Relaxed structures: YNbO4

In YNbO4, one Nb atom in 4 was replaced by Co, Ni or Sr. All runs used one cell of 24 atoms, in which the atoms and the lattice relaxed.

Co substituting for Nb in YNbO4 (C2/c), 1 in 4, spin-polarized, relaxed in r2SCAN:
24
Lattice="0.0981 -5.5052 3.6753 0.0981 5.5052 3.6753 -7.2984 0 0.1382" pbc="T T T"
O -2.357 -0.46 0.738
Y -0.888 1.322 0.936
O -6.716 -0.46 1.273
O -4.774 -2.209 2.474
O -4.208 0.586 2.517
O -1.108 3.089 2.462
Y -2.679 -1.389 2.8
Nb -6.364 -1.344 2.867
Y -6.297 4.116 2.886
O -0.57 -2.416 3.085
O -1.05 0.317 3.058
O -4.202 3.296 3.212
O -2.954 -3.262 4.352
O -6.551 2.334 4.442
O -5.959 -0.402 4.455
Nb -0.79 1.328 4.611
Co -4.439 -4.117 4.68
Y -4.439 1.441 4.68
O -2.919 -0.402 4.906
O -2.326 2.334 4.919
O -5.924 -3.262 5.009
O -0.529 0.317 6.165
Nb -2.514 -1.344 6.494
O -4.67 0.586 6.844

Co substituting for Nb in YNbO4 (C2/c), 1 in 4, spin-polarized, relaxed in PBEsol:
24
Lattice="0.1172 -5.4629 3.6846 0.1172 5.4629 3.6846 -7.2112 0 0.0983" pbc="T T T"
O -2.335 -0.451 0.756
Y -0.872 1.317 0.933
Co -4.478 1.342 0.983
O -6.62 -0.451 1.209
O -4.718 -2.189 2.454
O -4.162 0.571 2.522
O -1.089 3.062 2.457
Y -2.635 -1.385 2.794
Nb -6.287 -1.287 2.839
Y -6.204 4.078 2.856
O -0.986 0.292 3.035
O -0.538 -2.401 3.094
O -4.12 3.274 3.195
O -2.891 -3.241 4.332
O -6.46 2.315 4.403
O -5.889 -0.375 4.457
Nb -0.755 1.276 4.618
Y -4.36 1.442 4.667
O -2.832 -0.375 4.877
O -2.261 2.315 4.932
O -5.83 -3.241 5.002
O -0.523 0.292 6.202
Nb -2.434 -1.287 6.496
O -4.559 0.571 6.813

Co substituting for Nb in YNbO4 (C2/c), 1 in 4, spin-polarized, relaxed in r2SCAN+rVV10:
24
Lattice="0.0999 -5.4775 3.6685 0.0999 5.4775 3.6685 -7.2736 0 0.1337" pbc="T T T"
O -2.356 -0.451 0.742
Y -0.884 1.318 0.934
O -6.686 -0.451 1.26
O -4.757 -2.203 2.471
O -4.2 0.573 2.513
O -1.098 3.067 2.463
Y -2.67 -1.381 2.794
Nb -6.343 -1.332 2.857
Y -6.272 4.096 2.875
O -1.033 0.307 3.047
O -0.57 -2.411 3.073
O -4.186 3.274 3.199
O -2.94 -3.238 4.349
O -5.942 -0.392 4.449
O -6.525 2.329 4.435
Nb -0.784 1.319 4.602
Co -4.421 -4.101 4.669
Y -4.421 1.434 4.669
O -2.9 -0.392 4.89
O -2.317 2.329 4.903
O -5.902 -3.238 4.99
O -0.536 0.307 6.158
Nb -2.499 -1.332 6.481
O -4.642 0.573 6.825

Ni substituting for Nb in YNbO4 (C2/c), 1 in 4, spin-polarized, relaxed in r2SCAN:
24
Lattice="0.2059 -5.4467 3.8477 0.2059 5.4467 3.8477 -6.8639 0 -0.0795" pbc="T T T"
O -2.53 -0.334 0.828
Ni -4.238 0.92 0.912
O -5.947 -0.334 0.996
O -4.495 -2.266 2.447
O -1.032 3.188 2.466
O -4.137 0.412 2.697
Nb -5.843 -1.07 2.806
Y -5.802 4.018 2.783
Y -2.469 -1.429 2.889
O -0.766 0.352 3.014
O -3.776 3.181 3.225
O -0.376 -2.259 3.285
O -6.111 2.317 4.382
O -2.783 -3.275 4.501
O -5.64 -0.346 4.606
Y -0.601 -4.033 4.8
Nb -0.601 1.113 4.8
Y -4.033 1.456 4.76
O -2.425 -0.346 4.914
O -5.282 -3.275 5.018
O -1.954 2.317 5.138
O -0.435 0.352 6.585
Nb -2.222 -1.07 6.714
O -3.928 0.412 6.823

Ni substituting for Nb in YNbO4 (C2/c), 1 in 4, spin-polarized, relaxed in PBEsol:
24
Lattice="0.2038 -5.4085 3.8385 0.2038 5.4085 3.8385 -6.8136 0 -0.0784" pbc="T T T"
O -2.535 -0.321 0.839
Ni -4.208 0.904 0.911
O -5.88 -0.321 0.982
O -4.464 -2.267 2.442
O -1.023 3.159 2.456
O -4.12 0.399 2.704
Nb -5.799 -1.051 2.8
Y -5.755 3.978 2.769
Y -2.456 -1.43 2.891
O -0.754 0.34 2.996
O -3.747 3.142 3.218
O -0.375 -2.25 3.282
O -6.069 2.312 4.369
O -2.754 -3.236 4.487
O -5.609 -0.333 4.605
Y -4.004 1.449 4.749
Y -0.597 -3.999 4.788
Nb -0.597 1.092 4.788
O -2.399 -0.333 4.893
O -5.253 -3.236 5.011
O -1.939 2.312 5.129
O -0.44 0.34 6.581
Nb -2.208 -1.051 6.698
O -3.887 0.399 6.794

Ni substituting for Nb in YNbO4 (C2/c), 1 in 4, spin-polarized, relaxed in r2SCAN+rVV10:
24
Lattice="0.2044 -5.4208 3.8393 0.2044 5.4208 3.8393 -6.8465 0 -0.0777" pbc="T T T"
O -2.529 -0.33 0.831
Ni -4.228 0.917 0.911
O -5.927 -0.33 0.992
O -4.483 -2.265 2.445
O -1.026 3.164 2.465
O -4.13 0.41 2.693
Nb -5.829 -1.067 2.799
Y -5.788 3.997 2.776
Y -2.463 -1.424 2.886
O -0.763 0.347 3.005
O -3.769 3.156 3.217
O -0.379 -2.257 3.275
O -6.095 2.316 4.378
O -2.776 -3.248 4.497
O -5.631 -0.342 4.598
Y -0.6 -4.015 4.789
Nb -0.6 1.11 4.789
Y -4.024 1.448 4.751
O -2.416 -0.342 4.903
O -5.271 -3.248 5.005
O -1.952 2.316 5.123
O -0.437 0.347 6.574
Nb -2.218 -1.067 6.702
O -3.917 0.41 6.808

Sr substituting for Nb in YNbO4 (C2/c), 1 in 4, spin-polarized, relaxed in r2SCAN:
24
Lattice="0.0601 -5.5594 3.777 0.0601 5.5594 3.777 -7.3783 0 0.2098" pbc="T T T"
O -2.595 -0.425 0.725
Y -0.907 1.389 0.97
Sr -4.596 1.282 1.075
O -6.598 -0.425 1.426
O -1.344 3.315 2.57
O -4.764 -2.597 2.742
Y -2.615 -1.365 2.936
Nb -6.088 -1.276 3.02
O -1.303 0.54 3.015
O -0.41 -2.244 3.148
O -4.473 -0.041 3.102
O -4.369 2.963 3.186
O -6.764 2.355 4.534
O -6.507 -0.28 4.628
O -2.652 -2.856 4.651
Nb -0.847 1.236 4.747
Y -4.536 1.35 4.852
O -6.42 -2.856 5.054
O -2.565 -0.28 5.076
O -2.309 2.355 5.171
O -0.391 0.54 6.48
O -4.6 -0.041 6.602
Nb -2.985 -1.276 6.685
Y -6.458 -1.365 6.769

Sr substituting for Nb in YNbO4 (C2/c), 1 in 4, spin-polarized, relaxed in PBEsol:
24
Lattice="0.0564 -5.4945 3.7303 0.0564 5.4945 3.7303 -7.358 0 0.214" pbc="T T T"
O -2.572 -0.424 0.702
Y -0.906 1.358 0.959
Sr -4.585 1.277 1.066
O -6.597 -0.424 1.431
O -1.293 3.242 2.621
O -4.72 -2.585 2.733
Y -2.634 -1.361 2.909
O -0.461 -2.253 3.028
Nb -6.082 -1.295 3.029
O -4.455 -0.055 3.043
O -1.281 0.508 2.987
O -4.393 2.91 3.13
O -6.725 2.365 4.508
O -6.451 -0.216 4.578
O -2.626 -2.777 4.705
Nb -0.849 1.261 4.69
Y -4.528 1.302 4.797
O -6.43 -2.777 4.888
O -2.605 -0.216 5.015
O -2.331 2.365 5.085
O -0.417 0.508 6.392
Nb -2.974 -1.295 6.564
O -4.601 -0.055 6.551
Y -6.423 -1.361 6.684

Sr substituting for Nb in YNbO4 (C2/c), 1 in 4, spin-polarized, relaxed in r2SCAN+rVV10:
24
Lattice="0.056 -5.5319 3.7565 0.056 5.5319 3.7565 -7.3606 0 0.2165" pbc="T T T"
O -2.584 -0.422 0.72
Y -0.906 1.377 0.966
Sr -4.586 1.273 1.074
O -6.589 -0.422 1.429
O -1.316 3.289 2.581
O -4.74 -2.593 2.741
Y -2.621 -1.363 2.921
Nb -6.082 -1.288 3.021
O -1.302 0.536 3.001
O -0.44 -2.243 3.108
O -4.467 -0.048 3.088
O -4.377 2.939 3.164
O -6.737 2.36 4.535
O -6.496 -0.264 4.608
O -2.653 -2.825 4.669
Nb -0.85 1.245 4.723
Y -4.53 1.341 4.831
O -6.408 -2.825 4.993
O -2.565 -0.264 5.054
O -2.324 2.36 5.127
O -0.398 0.536 6.445
Nb -2.979 -1.288 6.641
O -4.594 -0.048 6.573
Y -6.44 -1.363 6.741
